Relaxed structures: WMoNi4

Films of WMoNi4 with (100) faces were cut to different thicknesses. Each has the bulk's composition, and bare surfaces. Indices refer to the conventional cell of the ordered crystal (C2/m). The in-plane lattice was held at the bulk's, and all atoms relaxed.

The (100) surface of WMoNi4 (C2/m), 3.8 Å film, relaxed in PBEsol (VASP):
6
Lattice="7.215 0 0 0 2.6077 0 0 0 15.5811" pbc="T T F"
Ni 3.635 0 6.513
Ni 7.187 0 6.513
Mo 1.804 1.304 7.791
W 5.411 1.304 7.791
Ni 3.635 0 9.068
Ni 7.187 0 9.068

The (100) surface of WMoNi4 (C2/m), 7.6 Å film, relaxed in PBEsol (VASP):
12
Lattice="7.215 0 0 0 2.6077 0 0 0 19.3927" pbc="T T F"
Ni 3.623 0 6.58
Ni 7.2 0 6.587
Mo 1.808 1.304 7.775
W 5.407 1.304 7.786
Ni 3.612 0 9.125
Ni 7.21 0 9.112
Ni 1.799 1.304 10.268
Ni 5.416 1.304 10.281
W 0.005 0 11.606
Mo 3.603 0 11.618
Ni 1.789 1.304 12.813
Ni 5.426 1.304 12.806

The (100) surface of WMoNi4 (C2/m), 11.4 Å film, relaxed in PBEsol (VASP):
18
Lattice="7.215 0 0 0 2.6077 0 0 0 23.2044" pbc="T T F"
Ni 3.623 0 6.586
Ni 7.2 0 6.593
Mo 1.807 1.304 7.776
W 5.409 1.304 7.789
Ni 3.611 0 9.114
Ni 7.212 0 9.108
Ni 1.803 1.304 10.304
Ni 5.412 1.304 10.31
W 0 0 11.602
Mo 3.608 0 11.602
Ni 1.803 1.304 12.894
Ni 5.412 1.304 12.9
Ni 0.003 0 14.096
Ni 3.605 0 14.09
W 1.807 1.304 15.416
Mo 5.408 1.304 15.428
Ni 0.015 0 16.612
Ni 3.592 0 16.618

The (100) surface of WMoNi4 (C2/m), 15.2 Å film, relaxed in PBEsol (VASP):
24
Lattice="7.215 0 0 0 2.6077 0 0 0 27.016" pbc="T T F"
Ni 3.625 0 6.589
Ni 7.199 0 6.595
Mo 1.807 1.304 7.775
W 5.409 1.304 7.79
Ni 3.61 0 9.113
Ni 7.214 0 9.108
Ni 1.803 1.304 10.302
Ni 5.412 1.304 10.309
W 0.001 0 11.602
Mo 3.607 0 11.601
Ni 1.805 1.304 12.89
Ni 5.41 1.304 12.89
Ni 3.609 0 14.126
Ni 7.214 0 14.126
W 1.803 1.304 15.414
Mo 5.412 1.304 15.415
Ni 0.001 0 16.714
Ni 3.607 0 16.707
Ni 1.806 1.304 17.908
Ni 5.409 1.304 17.903
W 3.61 0 19.226
Mo 7.212 0 19.241
Ni 1.82 1.304 20.421
Ni 5.394 1.304 20.426
